Crystal record: Ta6V7 (R-3m)

The starting structure is a calculated one from the Open Quantum Materials Database.

How was it computed?
Our DFT code relaxed the cell in r2SCAN, with our DFT code's soft PAW datasets, plane waves to 500 eV, Gaussian smearing of 0.1 eV. That geometry also served for the hybrid HSE06 (our DFT code). A copy was also relaxed with PBEsol (our DFT code) and the machine-learned potential PET-OMat-S.

Computing times, on virtual CPUs of a shared AMD EPYC server
Method | k-points | One run
r2SCAN (our DFT code) | 8×8×8 | 65 s on 2 CPUs
r2SCAN (VASP) | 8×8×8 | not given
PBEsol (our DFT code) | 8×8×8 | 70 s on 1 CPU
r2SCAN+SOC (our DFT code) | 8×8×8 | 1.8 min on 4 CPUs
HSE06 (our DFT code) | 8×8×8 | 1.7 min on 16 CPUs
HSEsol (our DFT code) | 8×8×8 | 64 s on 16 CPUs
PET-OMat-S | n/a | under 1 s on 1 CPU
One run is the wall time to compute the 13-atom cell from scratch, at fixed geometry with those k-points, plus any analysis of its bands, orbitals and charges, which differs between methods.

HSE06 tends to make a metal's bands too wide and its moments too large, so a GGA is often nearer to measurement. The density of states is a broadened average over interpolated bands, and can be 20% or more from the value at the Fermi level itself.

Where are the atoms?
The crystal is trigonal (R-3m). Its primitive cell in extended XYZ format, in Å:
13
Lattice="2.5071 4.3424 0 -2.5071 4.3424 0 0 -2.8949 9.3029" pbc="T T T"
V 0 0 0
V 1.246 5.07 2.07
V -1.246 0.719 7.233
V 0 7.229 2.07
V 0 -1.439 7.233
V -1.246 5.07 2.07
V 1.246 0.719 7.233
Ta 0 0 4.667
Ta 0 5.79 4.636
Ta 0 2.895 0.5
Ta 0 2.895 8.803
Ta 0 2.895 3.375
Ta 0 2.895 5.928

What does the calculation predict?
Formation energy (eV/atom): r2SCAN gives −0.090, PBEsol gives −0.075, PET-OMat-S gives −0.082
Volume per atom (Å³): r2SCAN gives 15.58, PBEsol gives 15.26, PET-OMat-S gives 15.76
Bulk modulus (GPa): PBEsol gives 210, PET-OMat-S gives 182
Density of states within 0.4 eV of E_F (states/eV per atom): r2SCAN gives 0.96, HSE06 gives 0.71, PBEsol gives 1.00
Shear modulus (GPa): PBEsol gives 57, PET-OMat-S gives 53
Debye temperature from elasticity (K): PBEsol gives 295, PET-OMat-S gives 284

It has no band gap in r2SCAN, and the states at the Fermi level are mainly V d and Ta d. It has none in HSE06 or HSEsol either.

What is known of its stability?
At 0 K, PBEsol finds no imaginary vibration at the zone centre.